Relaxed structures: SrLa

Films of SrLa with (11-20) faces were cut to different thicknesses. Each has the bulk's composition, and bare surfaces. The in-plane lattice was held at the bulk's, and all atoms relaxed.

The (11-20) surface of SrLa (P-6m2), 15.4 Å film, relaxed in PBEsol (GPAW):
16
Lattice="6.4394 0 0 0 6.6735 0 0 0 26.4897" pbc="T T F"
Sr 0 3.478 6.02
La 3.22 1.482 7.444
Sr 0 6.673 8.259
La 3.22 4.535 8.511
Sr 0 3.234 10.111
La 3.22 0.864 10.55
La 3.22 4.344 12.341
Sr 0 6.532 12.278
La 3.22 1.007 14.148
Sr 0 3.196 14.212
La 3.22 4.201 15.94
Sr 0 6.571 16.378
La 3.22 1.198 17.978
Sr 0 3.336 18.231
La 3.22 4.819 19.046
Sr 0 0.141 20.47
